Computed properties of SnSiO4 (P4122)

SnSiO4 was derived from SiO2 (Fd-3m) by replacing 50% of the Si by Sn in an ordered pattern, then rearranging the Sn and Si atoms into a pattern of space group P4122.

VASP relaxed the cell in HSE06, with PBE PAW potentials (O, Si, Sn_d), a 520 eV cutoff, Gaussian smearing of 0.02 eV, 25% exact exchange screened at 0.2 1/Å, and energies, forces and stresses corrected to twice the k-points along each axis by r2SCAN's change. A copy was also relaxed with r2SCAN (VASP), the machine-learned potential MACE-MPA-0 and OFR2 (VASP).

Computing times, on virtual CPUs of a shared Intel Xeon server
Method | k-points | One run
HSE06 (VASP) | 2×2×2 | 12 min on 16 CPUs
r2SCAN (VASP) | 3×3×3 | 8.9 min on 2 CPUs
OFR2 (VASP) | 3×3×3 | 3.1 min on 12 CPUs
HSE12s (VASP) | 2×2×2 | 6.3 min on 16 CPUs
MACE-MPA-0 | n/a | under 1 s on 1 CPU
One run is the wall time to compute the 24-atom cell from scratch, at fixed geometry with those k-points, plus any analysis of its bands, orbitals and charges, which differs between methods. Semilocal runs correct the energies, forces and stresses of HSE06 (VASP) for a coarse k-mesh, and a single run's time leaves them out.

A machine-learned potential finds that this structure, once disturbed, distorts and gains at least 94 meV per atom. OFR2 is an orbital-free form of r2SCAN, made for metals, which takes the density's Laplacian in place of the kinetic energy density. OFR2 typically makes a semiconductor's gap 1.0 eV too narrow. The HSE06 k-mesh is coarse, which can put its gap about 0.05 eV off.

Method | Band gap (eV) | Formation energy (eV/atom) | Volume per atom (Å³) | Harmonic-mean electron mass (m_e)
HSE06 | 4.65 | −2.087 | 21.92 | n/a
r2SCAN | 3.37 | −2.144 | 22.05 | 0.575
MACE-MPA-0 | n/a | −2.112 | 22.56 | n/a
OFR2 | 2.71 | −1.901 | 22.10 | 0.552

In HSE06 the gap is nearly direct in this ordered cell; the valence edge is mainly O p; the conduction edge is mainly Sn s and O s. mBJ in the program VASP has no result, as it failed a test of convergence.

At 0 K, MACE-MPA-0 finds it unstable, with imaginary vibration at the zone centre (down to 154i cm⁻¹). In HSE06 another ordering, of space group F-43m, lies 33 meV/atom lower.

Tetragonal, P4122 (No. 91), with a = 8.120 Å, c = 7.979 Å
O 8d (0.342, 0.113, 0.137), 4c (0.108, 0.108, 0.375), 4c (0.640, 0.360, 0.125)
Sn 4b (1/2, 0.223, 0)
Si 4a (0, 0.777, 0)

Si has 4 O at 1.61 to 1.62 Å; Sn has 4 O at 1.88 to 1.91 Å.